Ta3WVC5 (Imm2)

The starting structure is that of TaC (Fm-3m), with 1/5 of the Ta replaced by V and 1/5 of the Ta replaced by W in one ordered arrangement.

PBEsol: plane-wave DFT (VASP), gave the structure
MACE-MPA-0: machine-learned potential, relaxed for itself

Computing times, on virtual CPUs of a shared server
Method | k-points | One run
PBEsol (VASP) | 10×10×10 | 2.8 min on 4 CPUs
MACE-MPA-0 | n/a | under 1 s on 1 CPU
One run is the wall time to compute the 10-atom cell from scratch, at fixed geometry with those k-points, plus any analysis of its bands, orbitals and charges, which differs between methods.

A machine-learned potential finds that this structure, once disturbed, distorts and gains at least 7 meV per atom. The density of states is a broadened average over interpolated bands, and can be 20% or more from the value at the Fermi level itself. The formation energy's elemental references include diamond-cubic C.

data_Ta3WVC5
_symmetry_space_group_name_H-M 'Imm2'
_symmetry_Int_Tables_number 44
_cell_length_a 3.089
_cell_length_b 4.372
_cell_length_c 15.468
_cell_angle_alpha 90
_cell_angle_beta 90
_cell_angle_gamma 90
loop_
_atom_site_label
_atom_site_fract_x
_atom_site_fract_y
_atom_site_fract_z
C1 0.5 0 0.296
C2 0 0.5 0.1996
C3 0.5 0 0.1032
C4 0 0.5 0
C5 0 0.5 0.4009
V1 0 0 0.2006
Ta1 0 0 0.3988
Ta2 0 0 0.7977
Ta3 0 0 0.6015
W1 0 0 0.0018

Formation energy (eV/atom): PBEsol gives −0.449, MACE-MPA-0 gives −0.445
Volume per atom (Å³): PBEsol gives 10.45, MACE-MPA-0 gives 10.68
Density of states at E_F (states/eV per atom): PBEsol gives 0.45

It has no band gap in PBEsol, and the states at the Fermi level are mainly V d and Ta d.

At 0 K, MACE-MPA-0 finds a vibration that is very soft or unstable.